Computed properties of Ga5AlP4As2 (Cm)

The starting structure is that of GaP (F-43m), with 1/6 of the Ga replaced by Al and 1/3 of the P replaced by As in one ordered arrangement.

How was it computed?
Our DFT code relaxed the cell in PBEsol, with our DFT code's soft PAW datasets, plane waves to 420 eV, Gaussian smearing of 0.02 eV. That geometry also served for the hybrid HSE06@PBE (GPAW). A copy was also relaxed with the machine-learned potential MACE-MPA-0.

Computing times, on virtual CPUs of a shared Intel Xeon (Granite Rapids) server
Method | k-points | One run
PBEsol (our DFT code) | 4×4×4 | 1.7 min on 1 CPU
r2SCAN (our DFT code) | 4×4×4 | 74 s on 1 CPU
HSE06@PBE (GPAW) | 3×3×2 | not given
MACE-MPA-0 | n/a | under 1 s on 1 CPU
One run is the wall time to compute the 12-atom cell from scratch, at fixed geometry with those k-points, plus any analysis of its bands, orbitals and charges, which differs between methods.

The HSE06@PBE k-mesh misses a band edge, which was reached by a step of 0.23 eV along the PBEsol bands. The formation energy's elemental references include orthorhombic P.

Where are the atoms?
data_Ga5AlP4As2
_symmetry_space_group_name_H-M 'Cm'
_symmetry_Int_Tables_number 8
_cell_length_a 6.752
_cell_length_b 11.699
_cell_length_c 6.754
_cell_angle_alpha 90
_cell_angle_beta 109.42
_cell_angle_gamma 90
loop_
_atom_site_label
_atom_site_fract_x
_atom_site_fract_y
_atom_site_fract_z
Al1 0.8273 0 0.5051
P1 0.4585 0.1654 0.8749
P2 0.9593 0 0.8762
P3 0.4576 0 0.3739
Ga1 0.3311 0.3328 0.9922
Ga2 0.3384 0.162 0.505
Ga3 0.3339 0 0.0011
As1 0.458 0.3326 0.3748

What does the calculation predict?
Band gap (eV): PBEsol gives 1.29, HSE06@PBE gives 2.11
Formation energy (eV/atom): PBEsol gives −0.394, MACE-MPA-0 gives −0.434
Volume per atom (Å³): PBEsol gives 20.97, MACE-MPA-0 gives 21.70
Bulk modulus (GPa): PBEsol gives 80, MACE-MPA-0 gives 81

In PBEsol the gap is direct; the valence edge is mainly P p and As p; the conduction edge is mainly Ga s and P s.

What is known of its stability?
At 0 K, PBEsol finds no imaginary vibration at the zone centre.